Relaxed structures: Zr2I5Cl

The amount of Te in Zr2I5Cl was varied, by putting it in place of one I atom (site 2 of 3) in cells of 32 and 8 atoms. In each cell the atoms and the lattice relaxed.

Zr2I5Cl (Amm2), relaxed in rVV10:
{"group": "Amm2", "cell": {"a": 6.54, "b": 12.639, "c": 7.136}, "sites": [["Cl", "2b", 0.5, 0, 0.2901], ["I", "2a", 0, 0, 0.6671], ["I", "4d", 0, 0.1609, 0.1841], ["I", "4e", 0.5, 0.1725, 0.8378], ["Zr", "4c", 0.2631, 0, 0.0011]]}

Zr2I5Cl (Amm2), relaxed in r2SCAN+rVV10:
{"group": "Amm2", "cell": {"a": 6.538, "b": 12.669, "c": 7.191}, "sites": [["Cl", "2b", 0.5, 0, 0.2866], ["I", "2a", 0, 0, 0.6763], ["I", "4d", 0, 0.1574, 0.1788], ["I", "4e", 0.5, 0.1699, 0.8395], ["Zr", "4c", 0.2692, 0, 0.0018]]}

Zr2I5Cl (Amm2), relaxed in HSE06+D3(BJ):
{"group": "Amm2", "cell": {"a": 6.467, "b": 12.36, "c": 6.935}, "sites": [["Cl", "2b", 0.5, 0, 0.2989], ["I", "2a", 0, 0, 0.6703], ["I", "4d", 0, 0.1616, 0.1816], ["I", "4e", 0.5, 0.1704, 0.8306], ["Zr", "4c", 0.2696, 0, 0.0048]]}

Te substituting for I (site 2 of 3) in Zr2I5Cl (Amm2), 5% Te, spin-polarized, relaxed in r2SCAN+D3(BJ):
32
Lattice="6.5222 -0.0049 -7.1844 6.5222 0.0049 7.1844 0 -12.7664 -0.0087" pbc="T T T"
I 6.522 -10.731 -5.884
I 6.522 -6.39 -5.92
I 6.522 -2.037 -5.895
Zr 4.765 -6.393 -3.577
Zr 8.28 -6.393 -3.577
I 6.522 -8.393 -2.303
I 6.522 -4.392 -2.308
I 6.522 -0.076 -2.326
Cl 3.261 -6.387 -1.529
Cl 9.784 -6.387 -1.529
I 3.245 -10.671 -1.187
I 9.8 -10.671 -1.187
I 3.235 -2.062 -1.169
I 9.809 -2.062 -1.169
Zr 1.636 -12.758 0.008
Zr 11.409 -12.758 0.008
Zr 4.934 -12.692 0.081
Zr 8.111 -12.692 0.081
I 6.522 -2.093 1.227
Te 6.522 -10.742 1.272
I 6.522 -6.391 1.267
Cl 3.226 -0.028 2.025
Cl 9.819 -0.028 2.025
I 3.266 -8.534 2.431
I 9.778 -8.534 2.431
I 3.258 -4.233 2.432
I 9.786 -4.233 2.432
Zr 4.767 -6.383 3.606
Zr 8.277 -6.383 3.606
I 6.522 -12.744 4.815
I 6.522 -8.378 4.882
I 6.522 -4.377 4.872

Te substituting for I (site 2 of 3) in Zr2I5Cl (Amm2), 5% Te, spin-polarized, relaxed in rVV10 (doubtful):
32
Lattice="6.5255 -0.0062 -7.0972 6.5255 0.0062 7.0972 0 -12.658 -0.0109" pbc="T T T"
I 6.526 -6.334 -5.93
I 6.526 -10.591 -5.777
I 6.526 -2.082 -5.792
Zr 4.829 -6.338 -3.539
Zr 8.222 -6.338 -3.539
I 6.526 -0.068 -2.348
I 6.526 -8.385 -2.237
I 6.526 -4.291 -2.241
Cl 3.263 -6.332 -1.485
Cl 9.788 -6.332 -1.485
I 3.245 -10.529 -1.203
I 9.806 -10.529 -1.203
I 3.242 -2.097 -1.188
I 9.809 -2.097 -1.188
Zr 1.64 -12.653 0.013
Zr 11.411 -12.653 0.013
Zr 4.935 -12.58 0.088
Zr 8.116 -12.58 0.088
I 6.526 -6.341 1.171
Te 6.526 -10.591 1.297
I 6.526 -2.118 1.259
Cl 3.228 -0.041 2.068
Cl 9.823 -0.041 2.068
I 3.267 -8.489 2.37
I 9.784 -8.489 2.37
I 3.259 -4.168 2.367
I 9.792 -4.168 2.367
Zr 4.829 -6.325 3.556
Zr 8.222 -6.325 3.556
I 6.526 -12.639 4.7
I 6.526 -4.275 4.849
I 6.526 -8.367 4.857

Te substituting for I (site 2 of 3) in Zr2I5Cl (Amm2), 5% Te, spin-polarized, relaxed in r2SCAN+rVV10:
32
Lattice="6.5156 -0.005 -7.1556 6.5156 0.005 7.1556 0 -12.6864 -0.0089" pbc="T T T"
I 6.516 -10.651 -5.856
I 6.516 -6.349 -5.907
I 6.516 -2.04 -5.868
Zr 4.762 -6.352 -3.563
Zr 8.269 -6.352 -3.563
I 6.516 -8.355 -2.291
I 6.516 -4.349 -2.295
I 6.516 -0.074 -2.324
Cl 3.258 -6.346 -1.514
Cl 9.774 -6.346 -1.514
I 3.241 -10.592 -1.188
I 9.79 -10.592 -1.188
I 3.234 -2.063 -1.17
I 9.797 -2.063 -1.17
Zr 1.635 -12.679 0.009
Zr 11.397 -12.679 0.009
Zr 4.927 -12.613 0.082
Zr 8.104 -12.613 0.082
I 6.516 -2.093 1.228
Te 6.516 -10.66 1.272
I 6.516 -6.351 1.251
Cl 3.221 -0.03 2.028
Cl 9.81 -0.03 2.028
I 3.263 -8.492 2.416
I 9.768 -8.492 2.416
I 3.255 -4.194 2.417
I 9.776 -4.194 2.417
Zr 4.764 -6.342 3.592
Zr 8.267 -6.342 3.592
I 6.516 -12.666 4.787
I 6.516 -8.339 4.867
I 6.516 -4.334 4.856

Te substituting for I (site 2 of 3) in Zr2I5Cl (Amm2), 20% Te, spin-polarized, relaxed in r2SCAN+D3(BJ):
8
Lattice="-6.6255 0 0 0 0.0201 7.0648 0 6.3529 3.5503" pbc="T T T"
Zr -5.013 0.071 0.092
Zr -1.612 0.071 0.092
Te 0 2.013 1.26
I 0 4.263 4.756
Cl -3.313 6.311 5.57
I -3.313 2.085 5.883
I 0 6.291 8.309
I -3.313 4.367 9.457

Te substituting for I (site 2 of 3) in Zr2I5Cl (Amm2), 20% Te, spin-polarized, relaxed in rVV10:
8
Lattice="-6.6572 0 0 0 0.025 6.985 0 6.3111 3.5147" pbc="T T T"
Zr -5.034 0.074 0.096
Zr -1.623 0.074 0.096
Te 0 2.046 1.279
I 0 4.191 4.729
Cl -3.329 6.262 5.568
I -3.329 2.116 5.782
I 0 6.25 8.17
I -3.329 4.307 9.315

Te substituting for I (site 2 of 3) in Zr2I5Cl (Amm2), 20% Te, spin-polarized, relaxed in r2SCAN+rVV10:
8
Lattice="-6.6174 0 0 0 0.021 7.038 0 6.3202 3.5378" pbc="T T T"
Zr -5.006 0.071 0.092
Zr -1.611 0.071 0.092
Te 0 2.016 1.26
I 0 4.229 4.742
Cl -3.309 6.277 5.561
I -3.309 2.086 5.855
I 0 6.259 8.27
I -3.309 4.336 9.415
